Trigonal LaFe3O6 from first principles

This crystal was derived from LaY3O6 (P3m1; itself made from Y2O3 by substitution) by replacing Y by Fe.

Method
We optimised the atoms and lattice with plane-wave PBEsol in our DFT code, keeping the symmetry. We then ran r2SCAN (VASP) on the result. For comparison we relaxed it with the machine-learned potential MACE-MPA-0.

Computing times, on virtual CPUs of a shared Intel Xeon (Granite Rapids) server
Method | k-points | One run
PBEsol (our DFT code) | 10×10×3 | 3 min on 2 CPUs
r2SCAN (VASP) | 10×10×3 | not given
HSE06 (our DFT code) | 6×6×2 | 3.5 min on 4 CPUs
MACE-MPA-0 | n/a | under 1 s on 1 CPU
One run is the wall time to compute the 10-atom cell from scratch, at fixed geometry with those k-points, plus any analysis of its bands, orbitals and charges, which differs between methods.

A machine-learned potential finds that this structure, once disturbed, distorts and gains at least 173 meV per atom. Relaxed with PBEsol (VASP) in place of PBEsol (our DFT code), this cell has proportions that differ by 2%, so its geometry is uncertain. The density of states is a broadened average over interpolated bands, and can be 20% or more from the value at the Fermi level itself. Bulk LaFe3O6 was computed with parallel spins. At its relaxed geometry under PBEsol, one antiparallel start ends about 335 meV per magnetic atom lower, so the moment, gap and stability given are not the ground state's.

Properties
Property | Method and value
Band gap (eV) | PBEsol gives 0.00, r2SCAN gives 0.42
Formation energy (eV/atom) | PBEsol gives −1.394
Spin moment per atom (μB) | PBEsol gives 1.46, r2SCAN gives 1.50
Volume per atom (Å³) | PBEsol gives 12.32, MACE-MPA-0 gives 13.00
Density of states at E_F (states/eV per atom) | PBEsol gives 0.51

It has no band gap in PBEsol, and the states at the Fermi level are mainly Fe d and O p. In VASP, PBEsol gives a density of states at E_F of 0.58 states/eV per atom.

Stability
At 0 K, MACE-MPA-0 finds almost no stiffness against one strain.

Structure
The crystal is trigonal (P3m1). Its primitive cell in POSCAR format:
LaFe3O6
1.0
-3.4221 0 0
1.7111 2.9637 0
0 0 -12.1442
O Fe La
6 3 1
Direct
0.6667 0.3333 0.832
0.3333 0.6667 0.6596
0 0 0.9679
0.6667 0.3333 0.2874
0.3333 0.6667 0.1148
0 0 0.494
0.6667 0.3333 0.6802
0.3333 0.6667 0.9206
0.6667 0.3333 0.1366
0.3333 0.6667 0.4068